Relaxed structures: C6N6O3

Biaxial strain was applied to C6N6O3 in the (001) plane. Positive strain is tensile. Indices refer to the conventional cell of the ordered crystal (P21). The atoms and the rest of the lattice relaxed, so that the only stress is the imposed one.

C6N6O3 (P21), relaxed in r2SCAN+D3(BJ):
{"group": "P2_1", "cell": {"a": 5.917, "b": 7.536, "c": 9.072, "beta": 107.15}, "sites": [["C", "2a", 0.0137, 0.8037, 0.8906], ["C", "2a", 0.0834, 0.512, 0.4301], ["C", "2a", 0.132, 0.0029, 0.6956], ["C", "2a", 0.1655, 0.9113, 0.8369], ["C", "2a", 0.3484, 0.9211, 0.3513], ["C", "2a", 0.4179, 0.4847, 0.5821], ["N", "2a", 0.11, 0.2118, 0.0666], ["N", "2a", 0.1605, 0.8637, 0.3027], ["N", "2a", 0.2756, 0.4219, 0.4446], ["N", "2a", 0.3224, 0.6061, 0.6488], ["N", "2a", 0.3256, 0.0832, 0.6906], ["N", "2a", 0.3893, 0.9403, 0.9221], ["O", "2a", 0.0975, 0.6241, 0.5474], ["O", "2a", 0.4901, 0.4017, 0.952], ["O", "2a", 0.4928, 0.0514, 0.823]]}

C6N6O3 (P21), relaxed in r2SCAN+rVV10:
{"group": "P2_1", "cell": {"a": 5.87, "b": 7.424, "c": 9.06, "beta": 107.97}, "sites": [["C", "2a", 0.0177, 0.803, 0.8918], ["C", "2a", 0.0837, 0.512, 0.4311], ["C", "2a", 0.136, 0.0024, 0.6955], ["C", "2a", 0.1711, 0.9109, 0.8381], ["C", "2a", 0.3386, 0.9215, 0.3487], ["C", "2a", 0.4241, 0.4856, 0.5837], ["N", "2a", 0.1079, 0.2106, 0.0659], ["N", "2a", 0.1479, 0.8637, 0.299], ["N", "2a", 0.2777, 0.4205, 0.446], ["N", "2a", 0.3295, 0.6095, 0.6502], ["N", "2a", 0.3322, 0.0821, 0.6903], ["N", "2a", 0.3987, 0.9398, 0.924], ["O", "2a", 0.1003, 0.6268, 0.5483], ["O", "2a", 0.4783, 0.4017, 0.9485], ["O", "2a", 0.497, 0.5498, 0.1759]]}

C6N6O3 (P21), +2.25% biaxial strain in the (001) plane, other dimensions held, relaxed in r2SCAN+D3(BJ):
{"group": "P2_1", "cell": {"a": 6.058, "b": 7.678, "c": 9.122, "beta": 107.79}, "sites": [["C", "2a", 0.0155, 0.8058, 0.8902], ["C", "2a", 0.0841, 0.5122, 0.4291], ["C", "2a", 0.1286, 0.0025, 0.6963], ["C", "2a", 0.1634, 0.9111, 0.8366], ["C", "2a", 0.3557, 0.9235, 0.355], ["C", "2a", 0.4144, 0.4859, 0.5799], ["N", "2a", 0.1044, 0.2161, 0.0664], ["N", "2a", 0.1715, 0.8664, 0.3085], ["N", "2a", 0.2725, 0.4244, 0.4428], ["N", "2a", 0.3181, 0.0811, 0.6918], ["N", "2a", 0.3222, 0.6045, 0.6472], ["N", "2a", 0.3839, 0.9382, 0.9217], ["O", "2a", 0.1002, 0.6219, 0.5465], ["O", "2a", 0.4836, 0.0485, 0.8235], ["O", "2a", 0.496, 0.398, 0.9532]]}

C6N6O3 (P21), +2.25% biaxial strain in the (001) plane, other dimensions held, relaxed in rVV10:
{"group": "P2_1", "cell": {"a": 5.923, "b": 7.725, "c": 9.173, "beta": 108.8}, "sites": [["C", "2a", 0.0085, 0.0772, 0.3488], ["C", "2a", 0.1335, 0.6955, 0.1104], ["C", "2a", 0.1605, 0.5138, 0.583], ["C", "2a", 0.3378, 0.5892, 0.1588], ["C", "2a", 0.348, 0.4874, 0.4273], ["C", "2a", 0.4417, 0.497, 0.3002], ["N", "2a", 0.0317, 0.2867, 0.9297], ["N", "2a", 0.1497, 0.135, 0.2993], ["N", "2a", 0.1707, 0.5766, 0.4446], ["N", "2a", 0.3194, 0.3929, 0.6489], ["N", "2a", 0.3592, 0.9173, 0.6959], ["N", "2a", 0.4741, 0.5648, 0.0684], ["O", "2a", 0.314, 0.9465, 0.8268], ["O", "2a", 0.4476, 0.3748, 0.5446], ["O", "2a", 0.473, 0.6052, 0.9418]]}

C6N6O3 (P21), +2.25% biaxial strain in the (001) plane, other dimensions held, relaxed in r2SCAN+rVV10:
{"group": "P2_1", "cell": {"a": 5.972, "b": 7.637, "c": 9.055, "beta": 108.15}, "sites": [["C", "2a", 0.0157, 0.8043, 0.8899], ["C", "2a", 0.0849, 0.5131, 0.4309], ["C", "2a", 0.1318, 0.0025, 0.6958], ["C", "2a", 0.1667, 0.9103, 0.8371], ["C", "2a", 0.3455, 0.9239, 0.3507], ["C", "2a", 0.4208, 0.4871, 0.5832], ["N", "2a", 0.1069, 0.2139, 0.0677], ["N", "2a", 0.1582, 0.8663, 0.3036], ["N", "2a", 0.2753, 0.4237, 0.4456], ["N", "2a", 0.3248, 0.081, 0.6921], ["N", "2a", 0.3289, 0.6081, 0.6499], ["N", "2a", 0.3909, 0.9369, 0.9238], ["O", "2a", 0.1027, 0.6252, 0.5481], ["O", "2a", 0.4873, 0.3964, 0.9495], ["O", "2a", 0.493, 0.0473, 0.8256]]}
